Relaxed structures: Sr2TiPbO6

In Sr2TiPbO6, every Ti atom was replaced by Sn or Hf. Each began in the structure of Sr2TiPbO6, and the atoms and the lattice relaxed within its symmetry.

Sr2TiPbO6 (Fm-3m), unstable to distortion according to a learned potential, relaxed in PBE (Quantum ESPRESSO):
{"group": "Fm-3m", "cell": {"a": 8.191}, "sites": [["O", "24e", 0, 0, 0.2612], ["Pb", "4a", 0, 0, 0], ["Sr", "8c", 0.25, 0.25, 0.25], ["Ti", "4b", 0, 0, 0.5]]}

Sr2TiPbO6 (Fm-3m), unstable to distortion according to a learned potential, relaxed in LAK (VASP):
{"group": "Fm-3m", "cell": {"a": 8.208}, "sites": [["O", "24e", 0, 0, 0.2611], ["Pb", "4a", 0, 0, 0], ["Sr", "8c", 0.25, 0.25, 0.25], ["Ti", "4b", 0, 0, 0.5]]}

Sr2SnPbO6 (Fm-3m), unstable to distortion according to a learned potential, relaxed in LAK (VASP):
{"group": "Fm-3m", "cell": {"a": 8.349}, "sites": [["O", "24e", 0, 0, 0.2561], ["Pb", "4a", 0, 0, 0], ["Sn", "4b", 0, 0, 0.5], ["Sr", "8c", 0.25, 0.25, 0.25]]}

Sr2HfPbO6 (Fm-3m), unstable to distortion according to a learned potential, relaxed in PBE (Quantum ESPRESSO):
{"group": "Fm-3m", "cell": {"a": 8.394}, "sites": [["Hf", "4b", 0, 0, 0.5], ["O", "24e", 0, 0, 0.255], ["Pb", "4a", 0, 0, 0], ["Sr", "8c", 0.25, 0.25, 0.25]]}

Sr2HfPbO6 (Fm-3m), unstable to distortion according to a learned potential, relaxed in LAK (VASP):
{"group": "Fm-3m", "cell": {"a": 8.391}, "sites": [["Hf", "4b", 0, 0, 0.5], ["O", "24e", 0, 0, 0.2555], ["Pb", "4a", 0, 0, 0], ["Sr", "8c", 0.25, 0.25, 0.25]]}

Sr2HfPbO6 (Fm-3m), held on the lattice of Sr2TiPbO6, relaxed in r2SCAN (VASP):
{"group": "Fm-3m", "cell": {"a": 8.14}, "sites": [["Hf", "4b", 0, 0, 0.5], ["O", "24e", 0, 0, 0.2545], ["Pb", "4a", 0, 0, 0], ["Sr", "8c", 0.25, 0.25, 0.25]]}

Sr2HfPbO6 (Fm-3m), held on the lattice of Sr2TiPbO6, relaxed in PBE (Quantum ESPRESSO):
{"group": "Fm-3m", "cell": {"a": 8.191}, "sites": [["Hf", "4b", 0, 0, 0.5], ["O", "24e", 0, 0, 0.2543], ["Pb", "4a", 0, 0, 0], ["Sr", "8c", 0.25, 0.25, 0.25]]}

Sr2HfPbO6 (Fm-3m), held on the lattice of Sr2TiPbO6, relaxed in LAK (VASP):
{"group": "Fm-3m", "cell": {"a": 8.208}, "sites": [["Hf", "4b", 0, 0, 0.5], ["O", "24e", 0, 0, 0.2551], ["Pb", "4a", 0, 0, 0], ["Sr", "8c", 0.25, 0.25, 0.25]]}
